Crystal record: Sc2Hf4AsP (Amm2)

Sc2Hf4AsP was modelled from ScZr2As (Cmcm) by replacing Zr by Hf, then making a 1 + 1 superlattice of As and P (001) planes (on the ordered crystal's own axes).

How was it computed?
r2SCAN: meta-GGA DFT (our DFT code), gave the structure
HSE06: hybrid DFT (our DFT code), relaxed for itself
PBEsol: plane-wave DFT (our DFT code), relaxed for itself
SevenNet-l3i5: machine-learned potential, relaxed for itself

Computing times, on virtual CPUs of a shared AMD EPYC server
Method | k-points | One run
r2SCAN (our DFT code) | 10×10×4 | 3.5 min on 1 CPU
r2SCAN (VASP) | 10×10×4 | not given
PBEsol (our DFT code) | 10×10×4 | 2.3 min on 1 CPU
MS0 (VASP) | 10×10×4 | not given
TPSS (VASP) | 10×10×4 | not given
HSE06 (our DFT code) | 10×10×4 | 2.2 min on 12 CPUs
SevenNet-l3i5 | n/a | under 1 s on 1 CPU
One run is the wall time to compute the 8-atom cell from scratch, at fixed geometry with those k-points, plus any analysis of its bands, orbitals and charges, which differs between methods.

The formation energy's elemental references include orthorhombic P. HSE06 tends to make a metal's bands too wide and its moments too large, so a GGA is often nearer to measurement. The density of states is a broadened average over interpolated bands, and can be 20% or more from the value at the Fermi level itself. The k-mesh alone can make changes of about 3% in the density of states, so its trend here is hardly resolved.

Where are the atoms?
The crystal is orthorhombic (Amm2). Its primitive cell in POSCAR format:
Sc2Hf4AsP
1.0
1.1182 -3.3546 0
-5.6127 -0.0073 0
0 0 -8.4945
Sc P As Hf
2 1 1 4
Direct
0.9343 0.8687 0.75
0.0618 0.1236 0.25
0.2347 0.4694 0.75
0.7658 0.5316 0.25
0.6392 0.2784 0.9515
0.3625 0.7249 0.0386
0.3625 0.7249 0.4614
0.6392 0.2784 0.5485

What does the calculation predict?
Property | r2SCAN | HSE06 | PBEsol | SevenNet-l3i5
Formation energy (eV/atom) | −0.773 | −0.788 | −0.742 | −0.728
Volume per atom (Å³) | 20.00 | 20.11 | 19.41 | 20.20
Bulk modulus (GPa) | n/a | n/a | n/a | 114
Density of states within 0.4 eV of E_F (states/eV per atom) | 0.74 | 0.60 | 0.80 | n/a

It has no band gap in r2SCAN, and the states at the Fermi level are mainly Hf d and Sc d. It has none in HSE06 either.

What is known of its stability?
At 0 K, SevenNet-l3i5 finds no imaginary vibration in a supercell of 32 atoms.